Relaxed structures: BeGePAs

In BeGePAs, one P atom in 16 was replaced by C, Si or Bi. All runs used one cell of 64 atoms, in which the atoms and the lattice relaxed.

BeGePAs (I212121), relaxed in r2SCAN+D3(BJ)-ATM:
{"group": "I2_12_12_1", "cell": {"a": 5.261, "b": 5.277, "c": 10.587}, "sites": [["As", "4a", 0.2175, 0.5, 0.75], ["Be", "4c", 0, 0.25, 0.8817], ["Ge", "4c", 0, 0.25, 0.3779], ["P", "4b", 0.25, 0.0227, 0]]}

C substituting for P in BeGePAs (I212121), 1 in 16, relaxed in r2SCAN:
{"group": "C2", "cell": {"a": 20.991, "b": 10.553, "c": 10.569, "beta": 90.03}, "sites": [["As", "4c", 0.008, 0.4331, 0.2538], ["As", "4c", 0.009, 0.9426, 0.2554], ["As", "4c", 0.1148, 0.1863, 0.2548], ["As", "4c", 0.1165, 0.6871, 0.25], ["As", "4c", 0.1302, 0.1889, 0.7447], ["As", "4c", 0.1332, 0.6869, 0.7505], ["As", "4c", 0.2415, 0.9376, 0.7497], ["As", "4c", 0.242, 0.4374, 0.749], ["Be", "4c", 0.0513, 0.0821, 0.4023], ["Be", "4c", 0.0621, 0.8147, 0.1207], ["Be", "4c", 0.0627, 0.5608, 0.3818], ["Be", "4c", 0.0627, 0.3125, 0.1194], ["Be", "4c", 0.1857, 0.5601, 0.6174], ["Be", "4c", 0.186, 0.3119, 0.8783], ["Be", "4c", 0.1873, 0.0635, 0.6181], ["Be", "4c", 0.1881, 0.8118, 0.8826], ["C", "2b", 0, 0.1836, 0.5], ["Ge", "4c", 0.0543, 0.2953, 0.6066], ["Ge", "4c", 0.062, 0.56, 0.876], ["Ge", "4c", 0.0625, 0.813, 0.6228], ["Ge", "4c", 0.0626, 0.0616, 0.8768], ["Ge", "4c", 0.1858, 0.8155, 0.379], ["Ge", "4c", 0.186, 0.0625, 0.1248], ["Ge", "4c", 0.1872, 0.3126, 0.3778], ["Ge", "4c", 0.1879, 0.5627, 0.1215], ["P", "2a", 0, 0.1979, 0], ["P", "2a", 0, 0.698, 0], ["P", "2b", 0, 0.6758, 0.5], ["P", "4c", 0.1225, 0.9533, 0.5005], ["P", "4c", 0.1225, 0.4427, 0.5015], ["P", "4c", 0.1248, 0.9253, 0.0005], ["P", "4c", 0.125, 0.4256, 0.9995], ["P", "4c", 0.2483, 0.1987, 0.9997], ["P", "4c", 0.2486, 0.6765, 0.5002]]}

C substituting for P in BeGePAs (I212121), 1 in 16, relaxed in PBEsol:
{"group": "C2", "cell": {"a": 20.888, "b": 10.509, "c": 10.538, "beta": 90.04}, "sites": [["As", "4c", 0.0089, 0.433, 0.2538], ["As", "4c", 0.0102, 0.943, 0.2559], ["As", "4c", 0.1136, 0.1856, 0.2553], ["As", "4c", 0.1156, 0.687, 0.2499], ["As", "4c", 0.1311, 0.1889, 0.7444], ["As", "4c", 0.1342, 0.6869, 0.7505], ["As", "4c", 0.2405, 0.9376, 0.7495], ["As", "4c", 0.241, 0.4375, 0.749], ["Be", "4c", 0.0511, 0.0819, 0.4032], ["Be", "4c", 0.062, 0.8149, 0.1204], ["Be", "4c", 0.0627, 0.5608, 0.3823], ["Be", "4c", 0.0628, 0.3122, 0.1189], ["Be", "4c", 0.1857, 0.56, 0.6168], ["Be", "4c", 0.1859, 0.3118, 0.8786], ["Be", "4c", 0.1874, 0.0635, 0.6173], ["Be", "4c", 0.1882, 0.8117, 0.8831], ["C", "2b", 0, 0.1834, 0.5], ["Ge", "4c", 0.0542, 0.2953, 0.6067], ["Ge", "4c", 0.062, 0.5601, 0.8761], ["Ge", "4c", 0.0624, 0.8131, 0.623], ["Ge", "4c", 0.0626, 0.0614, 0.8766], ["Ge", "4c", 0.1857, 0.8157, 0.3787], ["Ge", "4c", 0.1859, 0.0624, 0.1249], ["Ge", "4c", 0.1872, 0.3124, 0.3776], ["Ge", "4c", 0.1879, 0.5627, 0.1215], ["P", "2a", 0, 0.1992, 0], ["P", "2a", 0, 0.6996, 0], ["P", "2b", 0, 0.6744, 0.5], ["P", "4c", 0.1223, 0.955, 0.5001], ["P", "4c", 0.1224, 0.4437, 0.5018], ["P", "4c", 0.1248, 0.9237, 0.0004], ["P", "4c", 0.125, 0.4242, 0.9996], ["P", "4c", 0.2481, 0.2, 0.9996], ["P", "4c", 0.2485, 0.6754, 0.5002]]}

C substituting for P in BeGePAs (I212121), 1 in 16, relaxed in r2SCAN+D3(BJ)-ATM:
{"group": "C2", "cell": {"a": 20.908, "b": 10.51, "c": 10.526, "beta": 90.03}, "sites": [["As", "4c", 0.0081, 0.4331, 0.2538], ["As", "4c", 0.0092, 0.9426, 0.2554], ["As", "4c", 0.1146, 0.1861, 0.2549], ["As", "4c", 0.1164, 0.6871, 0.25], ["As", "4c", 0.1303, 0.1889, 0.7447], ["As", "4c", 0.1333, 0.6869, 0.7505], ["As", "4c", 0.2414, 0.9376, 0.7497], ["As", "4c", 0.2419, 0.4374, 0.749], ["Be", "4c", 0.0513, 0.082, 0.4022], ["Be", "4c", 0.062, 0.8147, 0.1207], ["Be", "4c", 0.0627, 0.5608, 0.3818], ["Be", "4c", 0.0627, 0.3124, 0.1194], ["Be", "4c", 0.1857, 0.56, 0.6174], ["Be", "4c", 0.186, 0.3119, 0.8783], ["Be", "4c", 0.1874, 0.0635, 0.6181], ["Be", "4c", 0.1881, 0.8118, 0.8826], ["C", "2b", 0, 0.1835, 0.5], ["Ge", "4c", 0.0543, 0.2953, 0.6066], ["Ge", "4c", 0.062, 0.56, 0.876], ["Ge", "4c", 0.0625, 0.813, 0.6228], ["Ge", "4c", 0.0626, 0.0615, 0.8768], ["Ge", "4c", 0.1858, 0.8156, 0.379], ["Ge", "4c", 0.186, 0.0625, 0.1248], ["Ge", "4c", 0.1872, 0.3125, 0.3778], ["Ge", "4c", 0.1879, 0.5627, 0.1215], ["P", "2a", 0, 0.1982, 0], ["P", "2a", 0, 0.6983, 0], ["P", "2b", 0, 0.6755, 0.5], ["P", "4c", 0.1224, 0.9536, 0.5004], ["P", "4c", 0.1225, 0.4429, 0.5016], ["P", "4c", 0.1248, 0.925, 0.0005], ["P", "4c", 0.125, 0.4253, 0.9996], ["P", "4c", 0.2483, 0.199, 0.9997], ["P", "4c", 0.2486, 0.6763, 0.5002]]}

Si substituting for P in BeGePAs (I212121), 1 in 16, relaxed in r2SCAN:
{"group": "C2", "cell": {"a": 21.129, "b": 10.616, "c": 10.632, "beta": 90.08}, "sites": [["As", "4c", 0.0071, 0.437, 0.7498], ["As", "4c", 0.0079, 0.9388, 0.7518], ["As", "4c", 0.1163, 0.6871, 0.7491], ["As", "4c", 0.117, 0.1869, 0.7495], ["As", "4c", 0.1331, 0.1871, 0.2499], ["As", "4c", 0.1334, 0.6852, 0.2492], ["As", "4c", 0.2422, 0.4371, 0.2497], ["As", "4c", 0.2422, 0.9375, 0.2503], ["Be", "4c", 0.062, 0.5617, 0.8809], ["Be", "4c", 0.0625, 0.3132, 0.6182], ["Be", "4c", 0.0625, 0.0631, 0.8828], ["Be", "4c", 0.0646, 0.8191, 0.6217], ["Be", "4c", 0.187, 0.8119, 0.3808], ["Be", "4c", 0.1873, 0.0618, 0.1185], ["Be", "4c", 0.1879, 0.5624, 0.1172], ["Be", "4c", 0.1882, 0.3114, 0.3816], ["Ge", "4c", 0.0622, 0.5637, 0.3802], ["Ge", "4c", 0.0623, 0.3121, 0.1221], ["Ge", "4c", 0.0625, 0.0626, 0.378], ["Ge", "4c", 0.0628, 0.811, 0.1227], ["Ge", "4c", 0.1867, 0.5613, 0.621], ["Ge", "4c", 0.1873, 0.3125, 0.8775], ["Ge", "4c", 0.1874, 0.8113, 0.8778], ["Ge", "4c", 0.1882, 0.0637, 0.6214], ["P", "2a", 0, 0.1762, 0], ["P", "2a", 0, 0.676, 0], ["P", "2b", 0, 0.1985, 0.5], ["P", "4c", 0.1249, 0.9474, 0], ["P", "4c", 0.125, 0.4482, 0.9996], ["P", "4c", 0.1255, 0.4242, 0.4982], ["P", "4c", 0.1256, 0.9275, 0.5001], ["P", "4c", 0.249, 0.6989, 0.5003], ["P", "4c", 0.2494, 0.1759, 0.0002], ["Si", "2b", 0, 0.7054, 0.5]]}

Si substituting for P in BeGePAs (I212121), 1 in 16, relaxed in PBEsol:
{"group": "C2", "cell": {"a": 21.028, "b": 10.572, "c": 10.601, "beta": 90.09}, "sites": [["As", "4c", 0.008, 0.4372, 0.7495], ["As", "4c", 0.0088, 0.939, 0.7521], ["As", "4c", 0.1153, 0.6869, 0.749], ["As", "4c", 0.1159, 0.1868, 0.7494], ["As", "4c", 0.1341, 0.1871, 0.2498], ["As", "4c", 0.1344, 0.6849, 0.2493], ["As", "4c", 0.2412, 0.9375, 0.2503], ["As", "4c", 0.2412, 0.4371, 0.2496], ["Be", "4c", 0.0619, 0.5616, 0.8814], ["Be", "4c", 0.0625, 0.3133, 0.6176], ["Be", "4c", 0.0626, 0.0633, 0.8834], ["Be", "4c", 0.0649, 0.8197, 0.6219], ["Be", "4c", 0.1869, 0.812, 0.3811], ["Be", "4c", 0.1873, 0.0617, 0.1179], ["Be", "4c", 0.188, 0.5623, 0.1166], ["Be", "4c", 0.1883, 0.3113, 0.3819], ["Ge", "4c", 0.0621, 0.564, 0.3807], ["Ge", "4c", 0.0623, 0.3122, 0.1222], ["Ge", "4c", 0.0625, 0.0626, 0.3779], ["Ge", "4c", 0.0628, 0.8109, 0.1228], ["Ge", "4c", 0.1866, 0.5612, 0.621], ["Ge", "4c", 0.1873, 0.3124, 0.8773], ["Ge", "4c", 0.1874, 0.811, 0.8777], ["Ge", "4c", 0.1883, 0.0638, 0.6213], ["P", "2a", 0, 0.175, 0], ["P", "2a", 0, 0.6745, 0], ["P", "2b", 0, 0.1999, 0.5], ["P", "4c", 0.1249, 0.9485, 0.9999], ["P", "4c", 0.1249, 0.4495, 0.9996], ["P", "4c", 0.1255, 0.4227, 0.498], ["P", "4c", 0.1257, 0.9263, 0.5], ["P", "4c", 0.2488, 0.7004, 0.5004], ["P", "4c", 0.2493, 0.1745, 0.0002], ["Si", "2b", 0, 0.7077, 0.5]]}

Si substituting for P in BeGePAs (I212121), 1 in 16, relaxed in r2SCAN+D3(BJ)-ATM:
{"group": "C2", "cell": {"a": 21.044, "b": 10.573, "c": 10.588, "beta": 90.08}, "sites": [["As", "4c", 0.0072, 0.437, 0.7497], ["As", "4c", 0.008, 0.9388, 0.7519], ["As", "4c", 0.1162, 0.6871, 0.7491], ["As", "4c", 0.1168, 0.1869, 0.7495], ["As", "4c", 0.1332, 0.1871, 0.2499], ["As", "4c", 0.1336, 0.6852, 0.2492], ["As", "4c", 0.242, 0.9375, 0.2503], ["As", "4c", 0.242, 0.4371, 0.2496], ["Be", "4c", 0.062, 0.5617, 0.881], ["Be", "4c", 0.0625, 0.3132, 0.6181], ["Be", "4c", 0.0626, 0.0631, 0.8828], ["Be", "4c", 0.0646, 0.8192, 0.6218], ["Be", "4c", 0.187, 0.812, 0.3808], ["Be", "4c", 0.1873, 0.0618, 0.1184], ["Be", "4c", 0.1879, 0.5624, 0.1172], ["Be", "4c", 0.1883, 0.3114, 0.3816], ["Ge", "4c", 0.0622, 0.5638, 0.3803], ["Ge", "4c", 0.0624, 0.3121, 0.1221], ["Ge", "4c", 0.0625, 0.0626, 0.378], ["Ge", "4c", 0.0628, 0.811, 0.1227], ["Ge", "4c", 0.1867, 0.5613, 0.621], ["Ge", "4c", 0.1873, 0.3125, 0.8775], ["Ge", "4c", 0.1874, 0.8112, 0.8778], ["Ge", "4c", 0.1882, 0.0637, 0.6213], ["P", "2a", 0, 0.176, 0], ["P", "2a", 0, 0.6757, 0], ["P", "2b", 0, 0.1988, 0.5], ["P", "4c", 0.1249, 0.9476, 0], ["P", "4c", 0.125, 0.4485, 0.9996], ["P", "4c", 0.1255, 0.4239, 0.4982], ["P", "4c", 0.1256, 0.9273, 0.5001], ["P", "4c", 0.2489, 0.6992, 0.5003], ["P", "4c", 0.2494, 0.1757, 0.0002], ["Si", "2b", 0, 0.7057, 0.5]]}

Bi substituting for P in BeGePAs (I212121), 1 in 16, relaxed in r2SCAN:
{"group": "C2", "cell": {"a": 21.241, "b": 10.65, "c": 10.682, "beta": 90.0}, "sites": [["As", "4c", 0.007, 0.4406, 0.2478], ["As", "4c", 0.0073, 0.9332, 0.2452], ["As", "4c", 0.1171, 0.6879, 0.2508], ["As", "4c", 0.1187, 0.1877, 0.2461], ["As", "4c", 0.1329, 0.6881, 0.7495], ["As", "4c", 0.1352, 0.1886, 0.7546], ["As", "4c", 0.242, 0.4377, 0.7509], ["As", "4c", 0.2424, 0.9375, 0.7498], ["Be", "4c", 0.062, 0.3134, 0.1182], ["Be", "4c", 0.0623, 0.5633, 0.382], ["Be", "4c", 0.0628, 0.8111, 0.1162], ["Be", "4c", 0.0716, 0.046, 0.3647], ["Be", "4c", 0.1867, 0.8135, 0.8806], ["Be", "4c", 0.187, 0.0622, 0.6189], ["Be", "4c", 0.189, 0.3127, 0.8851], ["Be", "4c", 0.1894, 0.565, 0.6184], ["Bi", "2b", 0, 0.1637, 0.5], ["Ge", "4c", 0.0624, 0.8117, 0.6214], ["Ge", "4c", 0.0624, 0.5647, 0.8793], ["Ge", "4c", 0.0627, 0.0642, 0.8782], ["Ge", "4c", 0.068, 0.3234, 0.6313], ["Ge", "4c", 0.1868, 0.5626, 0.1233], ["Ge", "4c", 0.1869, 0.3138, 0.3786], ["Ge", "4c", 0.1891, 0.0638, 0.1194], ["Ge", "4c", 0.1894, 0.8093, 0.3778], ["P", "2a", 0, 0.1992, 0], ["P", "2a", 0, 0.6996, 0], ["P", "2b", 0, 0.6764, 0.5], ["P", "4c", 0.1248, 0.4273, 0.0007], ["P", "4c", 0.1251, 0.9282, 0.9995], ["P", "4c", 0.127, 0.4543, 0.5005], ["P", "4c", 0.1272, 0.9439, 0.4988], ["P", "4c", 0.2478, 0.6989, 0], ["P", "4c", 0.2479, 0.176, 0.4997]]}

Bi substituting for P in BeGePAs (I212121), 1 in 16, relaxed in PBEsol:
{"group": "C2", "cell": {"a": 21.138, "b": 10.604, "c": 10.652, "beta": 90.0}, "sites": [["As", "4c", 0.008, 0.4345, 0.752], ["As", "4c", 0.0081, 0.9422, 0.7551], ["As", "4c", 0.1161, 0.187, 0.749], ["As", "4c", 0.1177, 0.6869, 0.754], ["As", "4c", 0.1338, 0.1869, 0.2505], ["As", "4c", 0.1363, 0.6863, 0.2452], ["As", "4c", 0.2411, 0.4374, 0.249], ["As", "4c", 0.2415, 0.9375, 0.2502], ["Be", "4c", 0.0619, 0.5615, 0.8822], ["Be", "4c", 0.0623, 0.3118, 0.6175], ["Be", "4c", 0.0629, 0.064, 0.8846], ["Be", "4c", 0.0719, 0.8296, 0.6354], ["Be", "4c", 0.1866, 0.0613, 0.1189], ["Be", "4c", 0.1868, 0.8129, 0.3813], ["Be", "4c", 0.1891, 0.562, 0.1141], ["Be", "4c", 0.1895, 0.3098, 0.3818], ["Bi", "2b", 0, 0.713, 0.5], ["Ge", "4c", 0.0624, 0.3104, 0.1209], ["Ge", "4c", 0.0624, 0.0634, 0.3786], ["Ge", "4c", 0.0627, 0.8106, 0.1219], ["Ge", "4c", 0.0682, 0.5515, 0.3686], ["Ge", "4c", 0.1867, 0.3124, 0.8765], ["Ge", "4c", 0.1868, 0.5611, 0.6214], ["Ge", "4c", 0.1892, 0.8109, 0.8805], ["Ge", "4c", 0.1895, 0.066, 0.6221], ["P", "2a", 0, 0.1742, 0], ["P", "2a", 0, 0.6743, 0], ["P", "2b", 0, 0.2, 0.5], ["P", "4c", 0.1248, 0.449, 0.9993], ["P", "4c", 0.1251, 0.9479, 0.0004], ["P", "4c", 0.1271, 0.4191, 0.4996], ["P", "4c", 0.1273, 0.93, 0.5009], ["P", "4c", 0.2475, 0.1747, 0], ["P", "4c", 0.2477, 0.7006, 0.5003]]}

Bi substituting for P in BeGePAs (I212121), 1 in 16, relaxed in r2SCAN+D3(BJ)-ATM:
{"group": "C2", "cell": {"a": 21.155, "b": 10.606, "c": 10.638, "beta": 90.01}, "sites": [["As", "4c", 0.0072, 0.4406, 0.2478], ["As", "4c", 0.0074, 0.9331, 0.2452], ["As", "4c", 0.117, 0.6879, 0.2508], ["As", "4c", 0.1185, 0.1878, 0.246], ["As", "4c", 0.133, 0.6881, 0.7495], ["As", "4c", 0.1354, 0.1886, 0.7546], ["As", "4c", 0.2419, 0.4377, 0.7509], ["As", "4c", 0.2423, 0.9375, 0.7498], ["Be", "4c", 0.062, 0.3134, 0.1182], ["Be", "4c", 0.0623, 0.5633, 0.382], ["Be", "4c", 0.0628, 0.8111, 0.1161], ["Be", "4c", 0.0716, 0.046, 0.3646], ["Be", "4c", 0.1867, 0.8135, 0.8806], ["Be", "4c", 0.187, 0.0621, 0.6189], ["Be", "4c", 0.189, 0.3128, 0.8851], ["Be", "4c", 0.1894, 0.565, 0.6185], ["Bi", "2b", 0, 0.1633, 0.5], ["Ge", "4c", 0.0624, 0.8117, 0.6214], ["Ge", "4c", 0.0624, 0.5647, 0.8793], ["Ge", "4c", 0.0627, 0.0642, 0.8782], ["Ge", "4c", 0.0681, 0.3234, 0.6313], ["Ge", "4c", 0.1868, 0.5626, 0.1233], ["Ge", "4c", 0.1869, 0.3138, 0.3786], ["Ge", "4c", 0.1891, 0.0638, 0.1194], ["Ge", "4c", 0.1894, 0.8092, 0.3778], ["P", "2a", 0, 0.1995, 0], ["P", "2a", 0, 0.6999, 0], ["P", "2b", 0, 0.6762, 0.5], ["P", "4c", 0.1248, 0.427, 0.0007], ["P", "4c", 0.1251, 0.928, 0.9995], ["P", "4c", 0.127, 0.4546, 0.5004], ["P", "4c", 0.1272, 0.9441, 0.4989], ["P", "4c", 0.2477, 0.6992, 0], ["P", "4c", 0.2478, 0.1757, 0.4997]]}
